Crystal record: CoNi2Cu2 (R-3m)

The starting structure is that of Cu (Fm-3m), with 1/5 of the Cu replaced by Co and 2/5 of the Cu replaced by Ni in one ordered arrangement.

The geometry is from PBEsol (VASP, 500 eV cutoff) under symmetry constraints. Values from the machine-learned potential PET-OMat-S follow a separate relaxation.

Computing times, on virtual CPUs of a shared server
Method | k-points | One run
PBEsol (VASP) | 18×18×18 | 7.3 min on 16 CPUs
PET-OMat-S | n/a | under 1 s on 1 CPU
One run is the wall time to compute the 5-atom cell from scratch, at fixed geometry with those k-points, plus any analysis of its bands, orbitals and charges, which differs between methods.

The density of states is a broadened average over interpolated bands, and can be 20% or more from the value at the Fermi level itself. The spins were started parallel, and another order may lie lower. The k-mesh alone can make changes of about 3% in the density of states, so its trend here is hardly resolved.

Property | Method and value
Formation energy (eV/atom) | PBEsol gives 0.014, PET-OMat-S gives 0.011
Spin moment per atom (μB) | PBEsol gives 0.52
Volume per atom (Å³) | PBEsol gives 10.73, PET-OMat-S gives 11.15
Bulk modulus (GPa) | PET-OMat-S gives 173
Density of states at E_F (states/eV per atom) | PBEsol gives 0.97

It has no band gap in PBEsol, and the states at the Fermi level are mainly Ni d and Co d.

At 0 K, PET-OMat-S finds no imaginary vibration in a supercell of 80 atoms.

The crystal is trigonal, R-3m (No. 166, hexagonal axes), with a = 2.471 Å, c = 30.431 Å. Its sites are Co 3a (0, 0, 0); Ni 6c (0, 0, 0.3981); Cu 6c (0, 0, 0.2010).